Relaxed structures: HfO2

Hydrostatic pressure was applied to HfO2. The atoms and the lattice relaxed at each pressure.

HfO2 (P6422), relaxed in PBE (VASP):
{"group": "P6_422", "cell": {"a": 6.173, "c": 6.782}, "sites": [["Hf", "3c", 0, 0.5, "1/3"], ["O", "6j", 0.2146, 0.4291, 0.5]]}

HfO2 (started in P6422), at 1 GPa, relaxed in PBE (VASP) (doubtful: the cell's symmetry or starting geometry may have kept it from a lower structure):
{"group": "P3_121", "cell": {"a": 6.138, "c": 6.763}, "sites": [["Hf", "3a", 0, 0.4982, "2/3"], ["O", "6c", 0.2098, 0.7835, 0.4975]]}

HfO2 (started in P6422), at 2 GPa, relaxed in PBE (VASP) (doubtful):
{"group": "P3_121", "cell": {"a": 5.76, "c": 6.257}, "sites": [["Hf", "3a", 0, 0.4431, "2/3"], ["O", "6c", 0.1068, 0.6966, 0.4312]]}

HfO2 (started in P6422), at 4 GPa, relaxed in PBE (VASP):
{"group": "P3_121", "cell": {"a": 5.329, "c": 6.092}, "sites": [["Hf", "3a", 0, 0.4176, "2/3"], ["O", "6c", 0.0486, 0.6631, 0.4144]]}
